Relaxed structures: Ce2TeI2

A second layer was laid on a sheet of Ce2TeI2, in different stackings. The atoms and the in-plane lattice relaxed, and the threefold axis kept the layers from sliding.

A sheet of Ce2TeI2, spin-polarized, relaxed in PBE+D3(BJ) (VASP):
5
Lattice="4.3514 0 0 -2.1757 3.7684 0 0 0 20.5936" pbc="T T F"
I 0 2.512 6.462
Ce 0 0 8.493
Te 2.176 1.256 10.297
Ce 0 2.512 12.101
I 0 0 14.132

A sheet of Ce2TeI2, two layers, parallel, I over Ce, spin-polarized, relaxed in PBE+D3(BJ) (VASP):
10
Lattice="4.3498 0 0 -2.1749 3.767 0 0 0 30.9961" pbc="T T F"
I 2.175 1.256 6.183
Ce 0 2.511 8.215
Te 0 0 10.019
Ce 2.175 1.256 11.821
I 0 2.511 13.84
I 2.175 1.256 17.156
Ce 0 2.511 19.175
Te 0 0 20.977
Ce 2.175 1.256 22.781
I 0 2.511 24.813

A sheet of Ce2TeI2, two layers, parallel, I over Te, spin-polarized, relaxed in PBE+D3(BJ) (VASP):
10
Lattice="4.3495 0 0 -2.1747 3.7668 0 0 0 30.9961" pbc="T T F"
I 2.175 1.256 6.208
Ce 0 2.511 8.24
Te 0 0 10.044
Ce 2.175 1.256 11.846
I 0 2.511 13.866
I 0 0 17.131
Ce 2.175 1.256 19.15
Te 0 2.511 20.952
Ce 0 0 22.757
I 2.175 1.256 24.789

A sheet of Ce2TeI2, two layers, turned 180°, I over I, spin-polarized, relaxed in PBE+D3(BJ) (VASP):
10
Lattice="4.3457 0 0 -2.1729 3.7635 0 0 0 31.6961" pbc="T T F"
I 2.173 1.254 6.175
Ce 0 2.509 8.209
Te 0 0 10.016
Ce 2.173 1.254 11.822
I 0 2.509 13.847
I 0 2.509 17.849
Ce 2.173 1.254 19.874
Te 0 0 21.68
Ce 0 2.509 23.487
I 2.173 1.254 25.521
